Relaxed structures: NaScHgCd

Films of NaScHgCd with (110) faces were cut to different thicknesses. Each has the bulk's composition, and bare surfaces. The in-plane lattice was held at the bulk's, and all atoms relaxed.

The (110) surface of NaScHgCd (P4mm), 4.9 Å film, relaxed in PBEsol (GPAW):
8
Lattice="7.4653 0 0 0 4.913 0 0 0 15.4579" pbc="T T F"
Na 3.695 2.457 5.643
Hg 2.065 0 6.727
Sc 0.077 2.457 6.71
Cd 5.361 0 6.85
Cd 5.361 2.457 8.607
Sc 0.077 0 8.748
Hg 2.065 2.457 8.731
Na 3.695 0 9.815

The (110) surface of NaScHgCd (P4mm), 7.4 Å film, relaxed in PBEsol (GPAW):
12
Lattice="7.4653 0 0 0 4.913 0 0 0 17.9158" pbc="T T F"
Na 3.706 2.457 6.06
Hg 1.757 0 6.555
Sc 0.091 2.457 6.649
Cd 5.685 0 6.755
Sc 0.069 0 8.958
Na 3.62 0 8.958
Hg 1.732 2.457 8.958
Cd 5.696 2.457 8.958
Cd 5.685 0 11.161
Sc 0.091 2.457 11.267
Hg 1.757 0 11.361
Na 3.706 2.457 11.856

The (110) surface of NaScHgCd (P4mm), 9.8 Å film, relaxed in PBEsol (GPAW):
16
Lattice="7.4653 0 0 0 4.913 0 0 0 20.3737" pbc="T T F"
Na 3.707 2.457 6.063
Hg 1.709 0 6.586
Sc 0.07 2.457 6.602
Cd 5.736 0 6.715
Hg 1.718 2.457 8.909
Cd 5.723 2.457 8.873
Sc 0.052 0 8.981
Na 3.681 0 8.991
Sc 0.052 2.457 11.393
Na 3.681 2.457 11.382
Hg 1.718 0 11.465
Cd 5.723 0 11.5
Cd 5.736 2.457 13.659
Sc 0.07 0 13.772
Hg 1.709 2.457 13.787
Na 3.707 0 14.311
